Relaxed structures: BaSrO4

Hydrostatic pressure was applied to BaSrO4. The atoms and the lattice relaxed at each pressure.

BaSrO4 (C2/m), unstable to distortion according to a learned potential, relaxed in PBEsol (VASP) (doubtful):
{"group": "C2/m", "cell": {"a": 6.542, "b": 5.133, "c": 5.516, "beta": 91.78}, "sites": [["Ba", "2a", 0, 0, 0], ["O", "4i", 0.0987, 0.5, 0.9376], ["O", "4i", 0.1129, 0, 0.4947], ["Sr", "2d", 0, 0.5, 0.5]]}

BaSrO4 (C2/m), unstable to distortion according to a learned potential, relaxed in PBEsol+D3(BJ) (GPAW):
{"group": "C2/m", "cell": {"a": 6.538, "b": 5.13, "c": 5.382, "beta": 91.23}, "sites": [["Ba", "2a", 0, 0, 0], ["O", "4i", 0.1024, 0.5, 0.946], ["O", "4i", 0.1126, 0, 0.4976], ["Sr", "2d", 0, 0.5, 0.5]]}

BaSrO4 (C2/m), at 4 GPa, relaxed in PBEsol (VASP):
{"group": "C2/m", "cell": {"a": 6.563, "b": 5.109, "c": 5.138, "beta": 90.26}, "sites": [["Ba", "2a", 0, 0, 0], ["O", "4i", 0.1113, 0.5, 0.9814], ["O", "4i", 0.1129, 0, 0.4993], ["Sr", "2d", 0, 0.5, 0.5]]}

BaSrO4 (C2/m), at 4 GPa, relaxed in PBEsol+D3(BJ) (GPAW):
{"group": "C2/m", "cell": {"a": 6.529, "b": 5.089, "c": 5.113, "beta": 90.17}, "sites": [["Ba", "2a", 0, 0, 0], ["O", "4i", 0.1111, 0.5, 0.9817], ["O", "4i", 0.1129, 0, 0.4994], ["Sr", "2d", 0, 0.5, 0.5]]}

BaSrO4 (started in C2/m), at 8 GPa, relaxed in PBEsol (VASP):
{"group": "Cmmm", "cell": {"a": 5.055, "b": 6.488, "c": 5.054}, "sites": [["Ba", "2a", 0, 0, 0], ["O", "4i", 0, 0.3869, 0], ["O", "4j", 0, 0.1139, 0.5], ["Sr", "2c", 0, 0.5, 0.5]]}

BaSrO4 (started in C2/m), at 8 GPa, relaxed in PBEsol+D3(BJ) (GPAW):
{"group": "Cmmm", "cell": {"a": 5.036, "b": 6.46, "c": 5.035}, "sites": [["Ba", "2a", 0, 0, 0], ["O", "4i", 0, 0.3872, 0], ["O", "4j", 0, 0.1138, 0.5], ["Sr", "2c", 0, 0.5, 0.5]]}

BaSrO4 (C2/m), at 12 GPa, relaxed in PBEsol (VASP):
{"group": "C2/m", "cell": {"a": 6.418, "b": 5.003, "c": 5.003, "beta": 90.0}, "sites": [["Ba", "2a", 0, 0, 0], ["O", "4i", 0.1141, 0.5, 0.9996], ["O", "4i", 0.1147, 0, 0.5], ["Sr", "2d", 0, 0.5, 0.5]]}

BaSrO4 (C2/m), at 12 GPa, relaxed in PBEsol+D3(BJ) (GPAW):
{"group": "C2/m", "cell": {"a": 6.395, "b": 4.986, "c": 4.985, "beta": 90.0}, "sites": [["Ba", "2a", 0, 0, 0], ["O", "4i", 0.1135, 0.5, 0.0001], ["O", "4i", 0.1146, 0, 0.5], ["Sr", "2d", 0, 0.5, 0.5]]}

BaSrO4 (C2/m), at 16 GPa, relaxed in PBEsol (VASP) (doubtful):
{"group": "C2/m", "cell": {"a": 6.359, "b": 4.957, "c": 4.957, "beta": 90.0}, "sites": [["Ba", "2a", 0, 0, 0], ["O", "4i", 0.1148, 0.5, 0.0002], ["O", "4i", 0.1155, 0, 0.5], ["Sr", "2d", 0, 0.5, 0.5]]}

BaSrO4 (C2/m), at 16 GPa, relaxed in PBEsol+D3(BJ) (GPAW):
{"group": "C2/m", "cell": {"a": 6.339, "b": 4.942, "c": 4.941, "beta": 90.0}, "sites": [["Ba", "2a", 0, 0, 0], ["O", "4i", 0.1142, 0.5, 0.0001], ["O", "4i", 0.1154, 0, 0.5], ["Sr", "2d", 0, 0.5, 0.5]]}
